Relaxed structures: PtAg3

Films of PtAg3 with (311) faces were cut to different thicknesses. Each has the bulk's composition, and bare surfaces. The in-plane lattice was held at the bulk's, and all atoms relaxed.

The (311) surface of PtAg3 (Pm-3m), 3.6 Å film, relaxed in r2SCAN:
12
Lattice="5.7291 0 0 -2.8645 9.5006 0 0 0 15.4181" pbc="T T F"
Ag 1.479 2.319 6.397
Ag 4.25 2.319 6.397
Ag 2.865 6.864 6.619
Pt 0 6.945 6.846
Ag 0 4.318 7.709
Pt 2.865 4.318 7.709
Ag -1.432 9.069 7.709
Ag 1.432 9.069 7.709
Pt 0 1.692 8.572
Ag 2.865 1.773 8.799
Ag -1.479 6.318 9.021
Ag 1.479 6.318 9.021

The (311) surface of PtAg3 (Pm-3m), 3.6 Å film, relaxed in PBEsol:
12
Lattice="5.6694 0 0 -2.8347 9.4016 0 0 0 15.4181" pbc="T T F"
Ag 1.458 2.274 6.423
Ag 4.211 2.274 6.423
Ag 2.835 6.799 6.619
Pt 0 6.866 6.823
Ag 0 4.273 7.709
Pt 2.835 4.273 7.709
Ag -1.417 8.974 7.709
Ag 1.417 8.974 7.709
Pt 0 1.681 8.595
Ag 2.835 1.748 8.799
Ag -1.458 6.273 8.995
Ag 1.458 6.273 8.995

The (311) surface of PtAg3 (Pm-3m), 4.8 Å film, relaxed in r2SCAN:
16
Lattice="5.7291 0 0 -2.8645 9.5006 0 0 0 16.6271" pbc="T T F"
Ag 1.472 2.598 6.393
Ag 4.257 2.598 6.393
Ag -1.461 9.359 7.012
Ag 1.461 9.359 7.012
Ag 2.865 6.871 7.11
Pt 0 7.06 7.269
Ag 0 4.448 7.85
Pt 2.865 4.323 8.06
Pt 0 1.722 8.567
Ag 2.865 1.598 8.778
Pt 0 8.487 9.358
Ag 2.865 8.676 9.517
Ag -1.461 6.187 9.615
Ag 1.461 6.187 9.615
Ag 1.393 3.448 10.234
Ag 4.336 3.448 10.234

The (311) surface of PtAg3 (Pm-3m), 4.8 Å film, relaxed in PBEsol:
16
Lattice="5.6694 0 0 -2.8347 9.4016 0 0 0 16.6271" pbc="T T F"
Ag 1.45 2.558 6.408
Ag 4.219 2.558 6.408
Ag -1.442 9.26 7.03
Ag 1.442 9.26 7.03
Ag 2.835 6.812 7.129
Pt 0 6.971 7.277
Ag 0 4.39 7.862
Pt 2.835 4.283 8.044
Pt 0 1.7 8.583
Ag 2.835 1.593 8.765
Pt 0 8.413 9.35
Ag 2.835 8.572 9.498
Ag -1.442 6.124 9.597
Ag 1.442 6.124 9.597
Ag 1.384 3.425 10.219
Ag 4.285 3.425 10.219

The (311) surface of PtAg3 (Pm-3m), 6.0 Å film, relaxed in r2SCAN:
20
Lattice="5.7291 0 0 -2.8645 9.5006 0 0 0 17.8361" pbc="T T F"
Ag 2.865 6.802 6.493
Ag 1.431 2.239 6.575
Ag 4.298 2.239 6.575
Pt 0 6.979 6.646
Ag 0 4.384 7.615
Ag -1.463 9.099 7.625
Ag 1.463 9.099 7.625
Pt 2.865 4.312 7.745
Pt 0 1.727 8.918
Ag 2.865 1.727 8.918
Ag -1.432 6.478 8.918
Ag 1.432 6.478 8.918
Pt 0 8.643 10.091
Ag 1.402 3.856 10.211
Ag 4.327 3.856 10.211
Ag 2.865 8.571 10.221
Pt 2.865 5.977 11.19
Ag 1.431 1.216 11.262
Ag 4.298 1.216 11.262
Ag 0 6.153 11.343

The (311) surface of PtAg3 (Pm-3m), 6.0 Å film, relaxed in PBEsol:
20
Lattice="5.6694 0 0 -2.8347 9.4016 0 0 0 17.8361" pbc="T T F"
Ag 2.835 6.746 6.52
Ag 1.418 2.211 6.593
Ag 4.252 2.211 6.593
Pt 0 6.894 6.658
Ag 0 4.331 7.641
Ag -1.444 9.001 7.64
Ag 1.444 9.001 7.64
Pt 2.835 4.272 7.758
Pt 0 1.709 8.918
Ag 2.835 1.709 8.918
Ag -1.417 6.41 8.918
Ag 1.417 6.41 8.918
Pt 0 8.549 10.079
Ag 1.391 3.819 10.196
Ag 4.279 3.819 10.196
Ag 2.835 8.489 10.195
Ag 1.418 1.208 11.244
Ag 4.252 1.208 11.244
Pt 2.835 5.927 11.178
Ag 0 6.074 11.316

The (311) surface of PtAg3 (Pm-3m), 7.3 Å film, relaxed in r2SCAN:
24
Lattice="5.7291 0 0 -2.8645 9.5006 0 0 0 19.0452" pbc="T T F"
Ag 1.446 2.224 6.548
Ag 4.283 2.224 6.548
Ag 2.865 6.811 6.5
Pt 0 6.957 6.663
Ag 0 4.377 7.575
Ag -1.444 9.081 7.624
Ag 1.444 9.081 7.624
Pt 2.865 4.317 7.731
Pt 0 1.707 8.866
Ag 2.865 1.673 8.927
Ag -1.432 6.489 8.957
Ag 1.432 6.489 8.957
Ag 1.432 3.875 10.088
Ag 4.297 3.875 10.088
Ag 2.865 8.692 10.118
Pt 0 8.658 10.179
Pt 2.865 6.047 11.315
Ag 1.444 1.283 11.421
Ag 4.285 1.283 11.421
Ag 0 5.987 11.471
Pt 0 3.407 12.382
Ag 2.865 3.554 12.545
Ag -1.446 8.14 12.497
Ag 1.446 8.14 12.497

The (311) surface of PtAg3 (Pm-3m), 7.3 Å film, relaxed in PBEsol:
24
Lattice="5.6694 0 0 -2.8347 9.4016 0 0 0 19.0452" pbc="T T F"
Ag 2.835 6.756 6.534
Ag 1.428 2.195 6.58
Ag 4.241 2.195 6.58
Pt 0 6.88 6.684
Ag 0 4.327 7.605
Ag -1.428 8.987 7.649
Ag 1.428 8.987 7.649
Pt 2.835 4.278 7.736
Pt 0 1.693 8.888
Ag 2.835 1.663 8.933
Ag -1.419 6.419 8.962
Ag 1.419 6.419 8.962
Ag 1.419 3.838 10.083
Ag 4.25 3.838 10.083
Ag 2.835 8.594 10.112
Pt 0 8.563 10.157
Pt 2.835 5.978 11.309
Ag 1.428 1.269 11.396
Ag 4.241 1.269 11.396
Ag 0 5.929 11.44
Pt 0 3.376 12.361
Ag 2.835 3.5 12.511
Ag -1.428 8.062 12.465
Ag 1.428 8.062 12.465
